Computed properties of K2Hf2BrCl5 (Amm2)

K2Hf2BrCl5 was built from KTiCl3 (P63/mmc) by replacing Ti by Hf, then replacing 16.7% of the Cl by Br in an ordered pattern.

The geometry is from r2SCAN (VASP, 450 eV cutoff) under symmetry constraints. Values from PBEsol (VASP) and the machine-learned potential MACE-MPA-0 follow a separate relaxation.

Computing times, on virtual CPUs of a shared AMD EPYC server
Method | k-points | One run
r2SCAN (VASP) | 5×5×6 | not given
r2SCAN (GPAW) | 5×5×6 | 16 min on 8 CPUs
PBEsol (VASP) | 5×5×6 | not given
MS-B86bl (VASP) | 5×5×6 | not given
MACE-MPA-0 | n/a | under 1 s on 1 CPU
One run is the wall time to compute the 10-atom cell from scratch, at fixed geometry with those k-points, plus any analysis of its bands, orbitals and charges, which differs between methods.

A machine-learned potential finds that this structure, once disturbed, distorts and gains at least 14 meV per atom. The formation energy's elemental references include the Br2 molecule. The density of states is a broadened average over interpolated bands, and can be 20% or more from the value at the Fermi level itself.

Property | r2SCAN | PBEsol | MACE-MPA-0
Formation energy (eV/atom) | −1.697 | −1.533 | −1.539
Volume per atom (Å³) | 26.70 | 26.01 | 28.71
Density of states within 0.4 eV of E_F (states/eV per atom) | 0.34 | 0.35 | n/a

It has no band gap in r2SCAN, and the states at the Fermi level are mainly Hf d. With 6×6×7 k-points in place of 5×5×6, r2SCAN gives a density of states within 0.4 eV of E_F of 0.37 states/eV per atom. The hybrid HSE06 in the program VASP has no result, as it failed a test of convergence.

At 0 K, MACE-MPA-0 finds it unstable, with imaginary vibration at the zone centre (down to 30i cm⁻¹).

{"space_group": "Amm2 (No. 38)", "abc_angstrom": [5.384, 7.432, 13.345], "angles": [90, 90, 90], "sites": [["Br", "2a", 0, 0, 0.8222], ["Cl", "2b", 0.5, 0, 0.1737], ["Cl", "4e", 0.5, 0.2337, 0.4235], ["Cl", "4d", 0, 0.2575, 0.0903], ["K", "2a", 0, 0, 0.3257], ["K", "2b", 0.5, 0, 0.6444], ["Hf", "4c", 0.2504, 0, 0.0032]]}